Relaxed structures: ZnGeO3

Biaxial strain was applied to ZnGeO3 in the (0001) plane. Positive strain is tensile. The atoms and the rest of the lattice relaxed, so that the only stress is the imposed one.

ZnGeO3 (R-3), -2.4% biaxial strain in the (0001) plane, relaxed in r2SCAN:
{"group": "R-3", "cell": {"a": 4.847, "c": 14.106}, "sites": [["Ge", "6c", 0, 0, 0.3431], ["O", "18f", 0.0146, 0.3749, 0.924], ["Zn", "6c", 0, 0, 0.1363]]}

ZnGeO3 (R-3), -2.4% biaxial strain in the (0001) plane, relaxed in PBEsol:
{"group": "R-3", "cell": {"a": 4.862, "c": 14.094}, "sites": [["Ge", "6c", 0, 0, 0.3433], ["O", "18f", 0.0155, 0.3753, 0.9234], ["Zn", "6c", 0, 0, 0.1358]]}

ZnGeO3 (R-3), -1.2% biaxial strain in the (0001) plane, relaxed in r2SCAN:
{"group": "R-3", "cell": {"a": 4.907, "c": 13.976}, "sites": [["Ge", "6c", 0, 0, 0.3434], ["O", "18f", 0.0148, 0.6389, 0.9239], ["Zn", "6c", 0, 0, 0.1344]]}

ZnGeO3 (R-3), -1.2% biaxial strain in the (0001) plane, relaxed in PBEsol:
{"group": "R-3", "cell": {"a": 4.922, "c": 13.959}, "sites": [["Ge", "6c", 0, 0, 0.3436], ["O", "18f", 0.0157, 0.3762, 0.9232], ["Zn", "6c", 0, 0, 0.1338]]}

ZnGeO3 (R-3), +1.2% biaxial strain in the (0001) plane, relaxed in r2SCAN:
{"group": "R-3", "cell": {"a": 5.026, "c": 13.732}, "sites": [["Ge", "6c", 0, 0, 0.3439], ["O", "18f", 0.0152, 0.6382, 0.9236], ["Zn", "6c", 0, 0, 0.1309]]}

ZnGeO3 (R-3), +1.2% biaxial strain in the (0001) plane, relaxed in PBEsol:
{"group": "R-3", "cell": {"a": 5.041, "c": 13.705}, "sites": [["Ge", "6c", 0, 0, 0.3441], ["O", "18f", 0.0161, 0.3771, 0.923], ["Zn", "6c", 0, 0, 0.1302]]}

ZnGeO3 (R-3), +2.4% biaxial strain in the (0001) plane, relaxed in r2SCAN:
{"group": "R-3", "cell": {"a": 5.085, "c": 13.618}, "sites": [["Ge", "6c", 0, 0, 0.3441], ["O", "18f", 0.0153, 0.3771, 0.9235], ["Zn", "6c", 0, 0, 0.1293]]}

ZnGeO3 (R-3), +2.4% biaxial strain in the (0001) plane, relaxed in PBEsol:
{"group": "R-3", "cell": {"a": 5.101, "c": 13.585}, "sites": [["Ge", "6c", 0, 0, 0.3443], ["O", "18f", 0.0163, 0.3771, 0.9229], ["Zn", "6c", 0, 0, 0.1287]]}

ZnGeO3 (R-3), +2.4% biaxial strain in the (0001) plane, other dimensions held, relaxed in r2SCAN:
{"group": "R-3", "cell": {"a": 5.085, "c": 13.851}, "sites": [["Ge", "6c", 0, 0, 0.3433], ["O", "18f", 0.0148, 0.3769, 0.9243], ["Zn", "6c", 0, 0, 0.1289]]}

ZnGeO3 (R-3), +2.4% biaxial strain in the (0001) plane, other dimensions held, relaxed in PBEsol:
{"group": "R-3", "cell": {"a": 5.101, "c": 13.829}, "sites": [["Ge", "6c", 0, 0, 0.3434], ["O", "18f", 0.0157, 0.3769, 0.9236], ["Zn", "6c", 0, 0, 0.1284]]}
